Relaxed structures: CsGaSe2

One point defect at a time was put into CsGaSe2: Ga vacancy; Se vacancy; Cs vacancy. The perfect cell has 32 atoms. Its lattice was held, and the atoms relaxed.

A neutral Ga vacancy in CsGaSe2 (C2/c), 32-atom cell, spin-polarized, relaxed in r2SCAN:
{"group": "C2", "cell": {"a": 17.048, "b": 12.691, "c": 11.708, "beta": 117.87}, "sites": [["Cs", "2a", 0, 0.1658, 0], ["Cs", "2b", 0, 0.6907, 0.5], ["Cs", "4c", 0.1211, 0.9608, 0.3689], ["Cs", "4c", 0.1264, 0.4508, 0.8778], ["Cs", "4c", 0.2489, 0.6702, 0.2418], ["Ga", "2a", 0, 0.8084, 0], ["Ga", "4c", 0.0946, 0.3073, 0.3636], ["Ga", "4c", 0.129, 0.8147, 0.8701], ["Ga", "4c", 0.2413, 0.3132, 0.2608], ["Se", "4c", 0.0025, 0.7105, 0.1797], ["Se", "4c", 0.023, 0.1872, 0.7079], ["Se", "4c", 0.0759, 0.42, 0.5243], ["Se", "4c", 0.108, 0.4148, 0.1987], ["Se", "4c", 0.1287, 0.9191, 0.6957], ["Se", "4c", 0.1323, 0.9124, 0.0515], ["Se", "4c", 0.2421, 0.2263, 0.4469], ["Se", "4c", 0.2439, 0.2058, 0.0895]]}

A neutral Ga vacancy in CsGaSe2 (C2/c), 32-atom cell, spin-polarized, relaxed in PBEsol:
{"group": "C2", "cell": {"a": 16.885, "b": 12.363, "c": 11.598, "beta": 118.42}, "sites": [["Cs", "2a", 0, 0.1659, 0], ["Cs", "2b", 0, 0.7068, 0.5], ["Cs", "4c", 0.1222, 0.9588, 0.3701], ["Cs", "4c", 0.1258, 0.4466, 0.8635], ["Cs", "4c", 0.2409, 0.6673, 0.2383], ["Ga", "2a", 0, 0.8083, 0], ["Ga", "4c", 0.0947, 0.3065, 0.3772], ["Ga", "4c", 0.1328, 0.8153, 0.8741], ["Ga", "4c", 0.2366, 0.31, 0.2575], ["Se", "4c", 0.0005, 0.7075, 0.1798], ["Se", "4c", 0.0164, 0.1792, 0.6494], ["Se", "4c", 0.0764, 0.4417, 0.5225], ["Se", "4c", 0.0985, 0.407, 0.1958], ["Se", "4c", 0.1339, 0.9162, 0.0559], ["Se", "4c", 0.1349, 0.9239, 0.7012], ["Se", "4c", 0.2386, 0.2022, 0.0816], ["Se", "4c", 0.2438, 0.2226, 0.4506]]}

A neutral Se vacancy in CsGaSe2 (C2/c), 32-atom cell, relaxed in r2SCAN:
31
Lattice="7.7867 -7.2095 0.5624 8.0732 3.7748 -5.788 8.8808 3.6436 6.703" pbc="T T T"
Se 15.09 -0.285 -3.537
Cs 8.649 3.443 -3.484
Cs 5.538 0.387 -2.005
Cs 11.664 0.347 -1.541
Se 7.249 -3.041 -1.256
Se 13.25 -2.973 -1.317
Se 11.452 4.2 -1.13
Cs 17.762 0.429 -1.045
Se 8.242 1.916 0.072
Se 10.32 -5.317 0.343
Se 14.594 1.972 0.322
Ga 5.551 -3.62 0.374
Ga 8.736 -3.51 0.628
Ga 9.816 3.668 0.614
Ga 11.948 -3.517 0.75
Se 3.936 -1.838 0.697
Se 20.947 2.029 0.657
Ga 13.013 3.779 0.672
Ga 14.384 -3.473 0.874
Ga 16.176 3.735 0.872
Ga 19.341 3.813 1.027
Se 14.598 5.543 1.175
Se 10.301 -1.777 1.281
Se 16.015 -1.775 1.607
Se 11.41 3.25 2.408
Cs 6.814 -0.311 2.647
Se 17.685 3.265 2.713
Cs 13.044 -0.091 3.061
Cs 19.242 -0.152 3.391
Se 9.754 0.475 4.965
Cs 16.23 -3.193 5.132

A neutral Se vacancy in CsGaSe2 (C2/c), 32-atom cell, relaxed in PBEsol:
31
Lattice="7.7293 -7.0324 0.5388 8.0083 3.6683 -5.6477 8.8333 3.5879 6.6046" pbc="T T T"
Se 14.977 -0.305 -3.399
Cs 8.587 3.33 -3.364
Cs 5.496 0.394 -1.966
Cs 11.58 0.359 -1.508
Se 7.19 -2.941 -1.274
Se 13.163 -2.874 -1.341
Se 11.376 4.114 -1.109
Cs 17.632 0.44 -1.002
Se 8.183 1.829 0.085
Se 10.244 -5.222 0.331
Ga 5.508 -3.531 0.368
Se 14.497 1.879 0.358
Ga 8.669 -3.406 0.614
Ga 9.755 3.577 0.642
Ga 11.859 -3.413 0.732
Se 3.906 -1.738 0.687
Se 20.803 1.946 0.702
Ga 12.928 3.697 0.7
Ga 14.292 -3.367 0.853
Ga 16.067 3.651 0.905
Ga 19.208 3.741 1.059
Se 14.502 5.471 1.2
Se 10.226 -1.666 1.265
Se 15.912 -1.675 1.608
Se 11.337 3.157 2.443
Cs 6.751 -0.304 2.632
Se 17.566 3.185 2.754
Cs 12.95 -0.119 3.033
Cs 19.127 -0.144 3.39
Se 9.698 0.502 4.847
Cs 16.139 -3.061 5.056

A neutral Cs vacancy in CsGaSe2 (C2/c), 32-atom cell, relaxed in r2SCAN:
{"group": "C2", "cell": {"a": 17.048, "b": 12.691, "c": 11.708, "beta": 117.87}, "sites": [["Cs", "2b", 0, 0.4191, 0.5], ["Cs", "4c", 0.1191, 0.192, 0.8859], ["Cs", "4c", 0.1214, 0.7159, 0.3528], ["Cs", "4c", 0.2417, 0.9209, 0.7506], ["Ga", "2a", 0, 0.554, 0], ["Ga", "2b", 0, 0.0643, 0.5], ["Ga", "4c", 0.1209, 0.5583, 0.8672], ["Ga", "4c", 0.1301, 0.0709, 0.3839], ["Ga", "4c", 0.2448, 0.5594, 0.7396], ["Se", "4c", 0.0006, 0.9645, 0.6752], ["Se", "4c", 0.0101, 0.4534, 0.182], ["Se", "4c", 0.1131, 0.6634, 0.6892], ["Se", "4c", 0.1294, 0.1726, 0.2094], ["Se", "4c", 0.1297, 0.6594, 0.047], ["Se", "4c", 0.1321, 0.1704, 0.562], ["Se", "4c", 0.2379, 0.4657, 0.5551], ["Se", "4c", 0.2494, 0.4522, 0.9132]]}

A neutral Cs vacancy in CsGaSe2 (C2/c), 32-atom cell, relaxed in PBEsol:
{"group": "C2", "cell": {"a": 16.885, "b": 12.363, "c": 11.598, "beta": 118.42}, "sites": [["Cs", "2b", 0, 0.4215, 0.5], ["Cs", "4c", 0.1188, 0.1903, 0.8863], ["Cs", "4c", 0.1216, 0.7129, 0.354], ["Cs", "4c", 0.2419, 0.9235, 0.7498], ["Ga", "2a", 0, 0.5543, 0], ["Ga", "2b", 0, 0.0635, 0.5], ["Ga", "4c", 0.1214, 0.5589, 0.8681], ["Ga", "4c", 0.1296, 0.071, 0.383], ["Ga", "4c", 0.2456, 0.5588, 0.7411], ["Se", "4c", 0.0026, 0.9611, 0.678], ["Se", "4c", 0.0116, 0.4508, 0.1846], ["Se", "4c", 0.1124, 0.6667, 0.6877], ["Se", "4c", 0.1272, 0.176, 0.2061], ["Se", "4c", 0.1312, 0.6635, 0.0498], ["Se", "4c", 0.1334, 0.1735, 0.5637], ["Se", "4c", 0.237, 0.4621, 0.554], ["Se", "4c", 0.2486, 0.9491, 0.0827]]}
